Relaxed structures: BaIrO3

Films of BaIrO3 with (10-10) faces were cut to different thicknesses. Each has the bulk's composition, and bare surfaces. Indices refer to the conventional cell of the ordered crystal (P63mc). The in-plane lattice was held at the bulk's, and all atoms relaxed.

The (10-10) surface of BaIrO3 (P63mc), 4.9 Å film, relaxed in r2SCAN:
10
Lattice="5.7785 0 0 0 5.0936 0 0 0 16.2985" pbc="T T F"
O 2.889 2.151 6.588
Ba 0 2.46 6.668
O 1.452 4.66 7.459
O 4.326 4.66 7.459
Ir 2.889 0.855 8.125
Ir 2.889 3.402 8.173
O 1.452 2.113 8.839
O 4.326 2.113 8.839
Ba 0 5.007 9.63
O 2.889 4.698 9.711

The (10-10) surface of BaIrO3 (P63mc), 4.9 Å film, relaxed in PBEsol:
10
Lattice="5.7126 0 0 0 5.1374 0 0 0 16.2985" pbc="T T F"
O 2.856 2.155 6.604
Ba 0 2.569 6.689
O 1.43 4.674 7.479
O 4.283 4.674 7.479
Ir 2.856 0.84 8.117
Ir 2.856 3.409 8.181
O 1.43 2.105 8.819
O 4.283 2.105 8.819
Ba 0 0 9.609
O 2.856 4.724 9.694

The (10-10) surface of BaIrO3 (P63mc), 14.8 Å film, relaxed in r2SCAN:
30
Lattice="5.7785 0 0 0 5.0936 0 0 0 26.1939" pbc="T T F"
O 2.889 1.914 6.544
Ba 0 2.24 6.697
O 1.467 4.44 7.391
O 4.311 4.44 7.391
Ir 2.889 0.623 8.071
Ir 2.889 3.186 8.098
O 1.496 1.893 8.84
O 4.282 1.893 8.84
O 2.889 4.459 9.661
Ba 0 4.851 9.821
Ba 2.889 2.321 11.438
O 0 2.704 11.516
O 1.373 0.161 12.316
O 4.406 0.161 12.316
Ir 0 1.427 13.097
Ir 0 3.974 13.097
O 1.373 2.708 13.878
O 4.406 2.708 13.878
O 0 0.157 14.678
Ba 2.889 4.868 14.755
Ba 0 2.305 16.373
O 2.889 1.912 16.533
O 1.496 4.44 17.353
O 4.282 4.44 17.353
Ir 2.889 0.639 18.096
Ir 2.889 3.17 18.122
O 1.467 1.894 18.803
O 4.311 1.894 18.803
Ba 0 4.787 19.497
O 2.889 4.461 19.649

The (10-10) surface of BaIrO3 (P63mc), 14.8 Å film, relaxed in PBEsol:
30
Lattice="5.7126 0 0 0 5.1374 0 0 0 26.1939" pbc="T T F"
O 2.856 2.116 6.608
Ba 0 2.532 6.77
O 1.447 4.656 7.462
O 4.266 4.656 7.462
Ir 2.856 0.812 8.118
Ir 2.856 3.392 8.154
O 1.471 2.087 8.878
O 4.242 2.087 8.878
O 2.856 4.684 9.695
Ba 0 5.121 9.869
O 0 2.187 11.538
Ba 2.856 2.578 11.453
O 1.372 4.747 12.344
O 4.341 4.747 12.344
Ir 0 0.903 13.095
Ir 0 3.471 13.099
O 1.372 2.178 13.85
O 4.341 2.178 13.85
Ba 2.856 0.009 14.74
O 0 4.756 14.656
Ba 0 2.553 16.325
O 2.856 2.115 16.499
O 1.471 4.656 17.316
O 4.242 4.656 17.316
Ir 2.856 0.823 18.04
Ir 2.856 3.381 18.075
O 1.447 2.088 18.732
O 4.266 2.088 18.732
Ba 0 5.101 19.424
O 2.856 4.685 19.586

The (10-10) surface of BaIrO3 (P63mc), 19.8 Å film, relaxed in r2SCAN:
40
Lattice="5.7785 0 0 0 5.0936 0 0 0 31.1415" pbc="T T F"
O 2.889 2.112 6.508
Ba 0 2.403 6.662
O 1.464 4.638 7.359
O 4.315 4.638 7.359
Ir 2.889 0.82 8.036
Ir 2.889 3.384 8.06
O 1.494 2.091 8.803
O 4.285 2.091 8.803
O 2.889 4.657 9.625
Ba 0 4.972 9.8
Ba 2.889 2.439 11.409
O 0 2.171 11.492
O 1.377 4.713 12.296
O 4.401 4.713 12.296
Ir 0 0.898 13.072
Ir 0 3.446 13.073
O 1.373 2.167 13.849
O 4.406 2.167 13.849
O 0 4.716 14.646
Ba 2.889 5.001 14.739
Ba 0 2.454 16.402
O 2.889 2.169 16.495
O 1.517 4.713 17.293
O 4.262 4.713 17.293
Ir 2.889 0.899 18.068
Ir 2.889 3.445 18.069
O 1.512 2.166 18.846
O 4.266 2.166 18.846
O 2.889 4.718 19.649
Ba 0 4.985 19.733
Ba 2.889 2.425 21.341
O 0 2.11 21.517
O 1.395 4.638 22.339
O 4.383 4.638 22.339
Ir 0 0.837 23.081
Ir 0 3.367 23.106
O 1.425 2.091 23.783
O 4.353 2.091 23.783
Ba 2.889 4.95 24.48
O 0 4.659 24.633

The (10-10) surface of BaIrO3 (P63mc), 19.8 Å film, relaxed in PBEsol:
40
Lattice="5.7126 0 0 0 5.1374 0 0 0 31.1415" pbc="T T F"
O 2.856 2.111 6.608
Ba 0 2.525 6.771
O 1.448 4.652 7.46
O 4.265 4.652 7.46
Ir 2.856 0.807 8.119
Ir 2.856 3.387 8.154
O 1.472 2.083 8.88
O 4.241 2.083 8.88
O 2.856 4.679 9.696
Ba 0 5.111 9.867
O 0 2.162 11.541
Ba 2.856 2.568 11.455
O 1.364 4.724 12.338
O 4.349 4.724 12.338
Ir 0 0.879 13.101
Ir 0 3.448 13.103
O 1.36 2.156 13.866
O 4.353 2.156 13.866
Ba 2.856 0.016 14.748
O 0 4.728 14.657
Ba 0 2.584 16.393
O 2.856 2.159 16.484
O 1.497 4.725 17.275
O 4.216 4.725 17.275
Ir 2.856 0.879 18.038
Ir 2.856 3.448 18.04
O 1.493 2.155 18.804
O 4.22 2.155 18.804
O 2.856 4.731 19.6
Ba 0 0 19.686
Ba 2.856 2.543 21.275
O 0 2.11 21.446
O 1.385 4.651 22.261
O 4.328 4.651 22.261
Ir 0 0.818 22.987
Ir 0 3.376 23.022
O 1.409 2.083 23.681
O 4.304 2.083 23.681
Ba 2.856 5.093 24.37
O 0 4.68 24.533
